Computed properties of Mn3PtNi2 (Cmmm)

Mn3PtNi2 was built from Fe3PtNi2 (Cmmm; itself made from NiFe by substitution) by replacing Fe by Mn.

VASP relaxed the cell in PBEsol, with PBE PAW potentials (Mn_pv, Ni, Pt), a 500 eV cutoff, Gaussian smearing of 0.1 eV. That geometry also served for SCAN (VASP).

Computing times, on virtual CPUs of a shared Intel Xeon server
Method | k-points | One run
PBEsol (VASP) | 10×10×10 | 2.3 min on 8 CPUs
SCAN (VASP) | 10×10×10 | 17 min on 8 CPUs
One run is the wall time to compute the 6-atom cell from scratch, at fixed geometry with those k-points, plus any analysis of its bands, orbitals and charges, which differs between methods.

The cell's proportions changed by 23% as it relaxed. The formation energy's elemental references include antiferromagnetic fcc Mn. The density of states is a broadened average over interpolated bands, and can be 20% or more from the value at the Fermi level itself. Bulk Mn3PtNi2 was computed with parallel spins. At its relaxed geometry under PBEsol, one antiparallel start ends about 20 meV per magnetic atom lower, so the moment, gap and stability given are not the ground state's.

The crystal is orthorhombic (Cmmm). Its primitive cell in extended XYZ format, in Å:
6
Lattice="0 1.9866 -5.928 0 1.9866 5.928 3.2596 0 0" pbc="T T T"
Mn 0 1.987 -2.048
Mn 0 1.987 2.048
Mn 0 0 0
Ni 1.63 1.987 3.945
Ni 1.63 1.987 -3.945
Pt 1.63 1.987 0

Property | PBEsol | SCAN
Formation energy (eV/atom) | −0.038 | n/a
Spin moment per atom (μB) | 2.15 | 2.27
Volume per atom (Å³) | 12.80 | n/a
Density of states at E_F (states/eV per atom) | 0.65 | 0.33

It has no band gap in PBEsol, and the states at the Fermi level are mainly Mn d and Ni d. The machine-learned potential SevenNet-0 has no result, as it relaxes the crystal to another structure.